Relaxed structures: La3Al4Si6

In La3Al4Si6, one La atom in 12 (6-fold site) was replaced by Ba or Nd. All runs used one cell of 52 atoms, in which the atoms and the lattice relaxed.

La3Al4Si6 (P-3m1), relaxed in r2SCAN:
{"group": "P-3m1", "cell": {"a": 4.193, "c": 18.585}, "sites": [["Al", "2d", "1/3", "2/3", 0.2411], ["Al", "2d", "1/3", "2/3", 0.8593], ["La", "1a", 0, 0, 0], ["La", "2c", 0, 0, 0.3867], ["Si", "2d", "1/3", "2/3", 0.1046], ["Si", "2d", "1/3", "2/3", 0.4969], ["Si", "2d", "1/3", "2/3", 0.7225]]}

La3Al4Si6 (P-3m1), relaxed in PBEsol:
{"group": "P-3m1", "cell": {"a": 4.176, "c": 18.224}, "sites": [["Al", "2d", "1/3", "2/3", 0.1401], ["Al", "2d", "1/3", "2/3", 0.7571], ["La", "1a", 0, 0, 0], ["La", "2c", 0, 0, 0.3865], ["Si", "2d", "1/3", "2/3", 0.2799], ["Si", "2d", "1/3", "2/3", 0.5028], ["Si", "2d", "1/3", "2/3", 0.8967]]}

La3Al4Si6 (P-3m1), relaxed in HSEsol:
{"group": "P-3m1", "cell": {"a": 4.168, "c": 18.296}, "sites": [["Al", "2d", "1/3", "2/3", 0.2424], ["Al", "2d", "1/3", "2/3", 0.86], ["La", "1a", 0, 0, 0], ["La", "2c", 0, 0, 0.3868], ["Si", "2d", "1/3", "2/3", 0.104], ["Si", "2d", "1/3", "2/3", 0.4971], ["Si", "2d", "1/3", "2/3", 0.7212]]}

La3Al4Si6 (P-3m1), relaxed in HSE06:
{"group": "P-3m1", "cell": {"a": 4.192, "c": 18.433}, "sites": [["Al", "2d", "1/3", "2/3", 0.1399], ["Al", "2d", "1/3", "2/3", 0.7579], ["La", "1a", 0, 0, 0], ["La", "2c", 0, 0, 0.3868], ["Si", "2d", "1/3", "2/3", 0.2781], ["Si", "2d", "1/3", "2/3", 0.503], ["Si", "2d", "1/3", "2/3", 0.8956]]}

Ba substituting for La (6-fold site) in La3Al4Si6 (P-3m1), 1 in 12, relaxed in r2SCAN:
{"group": "P-3m1", "cell": {"a": 8.392, "c": 18.729}, "sites": [["Al", "2d", "1/3", "2/3", 0.2415], ["Al", "2d", "1/3", "2/3", 0.8534], ["Al", "6i", 0.167, 0.334, 0.1425], ["Al", "6i", 0.1676, 0.3352, 0.7565], ["Ba", "1a", 0, 0, 0], ["La", "2c", 0, 0, 0.3871], ["La", "3e", 0, 0.5, 0], ["La", "6i", 0.0009, 0.5004, 0.3877], ["Si", "2d", "1/3", "2/3", 0.1045], ["Si", "2d", "1/3", "2/3", 0.497], ["Si", "2d", "1/3", "2/3", 0.7175], ["Si", "6i", 0.1666, 0.3332, 0.5031], ["Si", "6i", 0.1672, 0.3343, 0.2786], ["Si", "6i", 0.1695, 0.3391, 0.892]]}

Ba substituting for La (6-fold site) in La3Al4Si6 (P-3m1), 1 in 12, relaxed in PBEsol:
{"group": "P-3m1", "cell": {"a": 8.356, "c": 18.364}, "sites": [["Al", "2d", "1/3", "2/3", 0.2433], ["Al", "2d", "1/3", "2/3", 0.8542], ["Al", "6i", 0.167, 0.3339, 0.142], ["Al", "6i", 0.1676, 0.3352, 0.7548], ["Ba", "1a", 0, 0, 0], ["La", "2c", 0, 0, 0.3868], ["La", "3e", 0, 0.5, 0], ["La", "6i", 0.0011, 0.5005, 0.3876], ["Si", "2d", "1/3", "2/3", 0.1032], ["Si", "2d", "1/3", "2/3", 0.4973], ["Si", "2d", "1/3", "2/3", 0.7153], ["Si", "6i", 0.1666, 0.3332, 0.503], ["Si", "6i", 0.1671, 0.3343, 0.281], ["Si", "6i", 0.1694, 0.3388, 0.8933]]}

Ba substituting for La (6-fold site) in La3Al4Si6 (P-3m1), 1 in 12, relaxed in HSEsol:
{"group": "P-3m1", "cell": {"a": 8.341, "c": 18.436}, "sites": [["Al", "2d", "1/3", "2/3", 0.2426], ["Al", "2d", "1/3", "2/3", 0.8543], ["Al", "6i", 0.167, 0.3339, 0.1416], ["Al", "6i", 0.1677, 0.3353, 0.7554], ["Ba", "1a", 0, 0, 0], ["La", "2c", 0, 0, 0.3871], ["La", "3e", 0, 0.5, 0], ["La", "6i", 0.001, 0.5005, 0.3878], ["Si", "2d", "1/3", "2/3", 0.1039], ["Si", "2d", "1/3", "2/3", 0.4972], ["Si", "2d", "1/3", "2/3", 0.7163], ["Si", "6i", 0.1666, 0.3332, 0.503], ["Si", "6i", 0.1672, 0.3343, 0.2798], ["Si", "6i", 0.1693, 0.3386, 0.8927]]}

Ba substituting for La (6-fold site) in La3Al4Si6 (P-3m1), 1 in 12, relaxed in HSE06:
{"group": "P-3m1", "cell": {"a": 8.39, "c": 18.577}, "sites": [["Al", "2d", "1/3", "2/3", 0.2424], ["Al", "2d", "1/3", "2/3", 0.8542], ["Al", "6i", 0.167, 0.334, 0.1416], ["Al", "6i", 0.1677, 0.3354, 0.7556], ["Ba", "1a", 0, 0, 0], ["La", "2c", 0, 0, 0.3872], ["La", "3e", 0, 0.5, 0], ["La", "6i", 0.0009, 0.5004, 0.3879], ["Si", "2d", "1/3", "2/3", 0.1042], ["Si", "2d", "1/3", "2/3", 0.4971], ["Si", "2d", "1/3", "2/3", 0.7169], ["Si", "6i", 0.1666, 0.3332, 0.5031], ["Si", "6i", 0.1672, 0.3343, 0.2791], ["Si", "6i", 0.1694, 0.3387, 0.8922]]}
